Relaxed structures: TiSnS2Se2

Superlattices of TiSnS2Se2 and TiSnS2Te2 were built with (0001) interfaces. Each has n planes of Se and then n of Te, and n was varied. Each stands free: its atoms and lattice relaxed, so the two kinds of layer share one in-plane lattice. The two pure crystals are given unstrained, in the same structure.

TiSnS2Se2 (P3m1), relaxed in PBE+D3(BJ) (GPAW):
{"group": "P3m1", "cell": {"a": 3.603, "c": 11.634}, "sites": [["S", "1c", "2/3", "1/3", 0.1174], ["S", "1c", "2/3", "1/3", 0.6342], ["Se", "1b", "1/3", "2/3", 0.362], ["Se", "1b", "1/3", "2/3", 0.874], ["Sn", "1a", 0, 0, 0.5046], ["Ti", "1a", 0, 0, 0.0078]]}

TiSnS2TeSe (P3m1), 2 + 2 superlattice, relaxed in PBE+D3(BJ) (GPAW):
{"group": "P3m1", "cell": {"a": 3.631, "c": 24.057}, "sites": [["S", "1c", "2/3", "1/3", 0.0584], ["S", "1c", "2/3", "1/3", 0.3068], ["S", "1c", "2/3", "1/3", 0.5566], ["S", "1c", "2/3", "1/3", 0.8281], ["Se", "1b", "1/3", "2/3", 0.1757], ["Se", "1b", "1/3", "2/3", 0.9416], ["Sn", "1a", 0, 0, 0.2441], ["Sn", "1a", 0, 0, 0.7664], ["Te", "1b", "1/3", "2/3", 0.4294], ["Te", "1b", "1/3", "2/3", 0.6805], ["Ti", "1a", 0, 0, 0.0057], ["Ti", "1a", 0, 0, 0.5065]]}
